TlFeF4 (C2/c)

The starting structure is that of TlAlF4 (C2/c), with Al replaced by Fe.

Method
VASP relaxed the atoms and the lattice in PBE+U, with PBE PAW potentials (F, Fe_pv, Tl_d), a 520 eV cutoff, Gaussian smearing of 0.05 eV, U = 5.3 eV on Fe d and 5×5×5 k-points along the computed cell's own vectors. r2SCAN was run once at that geometry, with no U, from the same starting spins. The spins are collinear and spin–orbit coupling is left out, so no moment has an orbital part. An atom's moment is the part within a sphere round it, so the atoms' moments needn't add up to the cell's. In a test, such moments on V to Ni lay typically 0.2 to 0.4 μB from measured ordered moments. In a test, a search of spin orders like the one below ended with antiparallel spins for three in four known antiferromagnets, and with parallel ones for seven in eight ferromagnets.

Computing times, on virtual CPUs of a shared server
Method | k-points | Work | Runs | Total CPU time
PBE+U (VASP) | 5×5×5 | 1 cell of 12 atoms, relaxed | 7 | 4.4 h
r2SCAN (VASP) | 5×5×5 | 1 cell of 12 atoms, fixed geometry | 1 | 2.2 h
A total includes any relaxation, mostly from another method's geometry, and further runs for band edges, spin states, other properties or references, whose cells and meshes can differ.

The PBE+U formation energy is against the pure elements, each relaxed by the same method but with no U on Fe. It includes the fitted corrections of Wang et al. (2021) that the Materials Project uses: −0.462 eV for each F and −2.256 eV for each Fe. In a test on known compounds, such values lay typically 0.05 eV per atom from measured enthalpies, and over 0.18 in one case of ten. It doesn't show whether the crystal is stable against other compounds.

Structure
The crystal is monoclinic (C2/c). Its 12-atom cell in JSON:
{"lattice_angstrom": [[7.3632, -2.6737, -0.4188], [7.3632, 2.6737, -0.4188], [-2.3174, 0.0, 5.0687]], "species": ["F", "F", "F", "F", "F", "F", "F", "F", "Fe", "Fe", "Tl", "Tl"], "fractional": [[0.0427, 0.7385, 0.6888], [0.2615, 0.9573, 0.8112], [0.9573, 0.2615, 0.3112], [0.7385, 0.0427, 0.1888], [0.314, 0.2532, 0.7636], [0.7468, 0.686, 0.7364], [0.686, 0.7468, 0.2364], [0.2532, 0.314, 0.2636], [0.0, 0.5, 0.5], [0.5, 0.0, 0.0], [0.261, 0.739, 0.25], [0.739, 0.261, 0.75]]}

Spin moments in μB, in the same order of atoms:
PBE+U: 0.10 −0.10 0.10 −0.10 0.00 0.00 0.00 0.00 4.41 −4.41 0.00 0.00
r2SCAN: 0.12 −0.12 0.12 −0.12 0.00 0.00 0.00 0.00 4.25 −4.25 0.00 0.00

Results
Net spin moment of the 12-atom cell: PBE+U gives 0.00 μB, r2SCAN gives 0.00 μB
Formation energy: PBE+U gives −2.500 eV/atom
Volume: PBE+U gives 16.20 Å³ per atom

In PBE+U the state given has antiparallel spins that cancel, and a gap at the computed k-points. Its spins started with sizes of 5 μB on Fe. The crystal was first relaxed from a start with parallel spins, and two other patterns of signs were then tried at that geometry. The lower lay 63 meV per atom of Fe below the first state, so it was relaxed in its turn and is the one given. The first had parallel spins, with a net moment of 10.00 μB for this cell. An order that wasn't tried may lie lower. The relaxation kept the symmetry of the atoms and their starting spins. Any distortions of under 0.02 Å were then averaged out.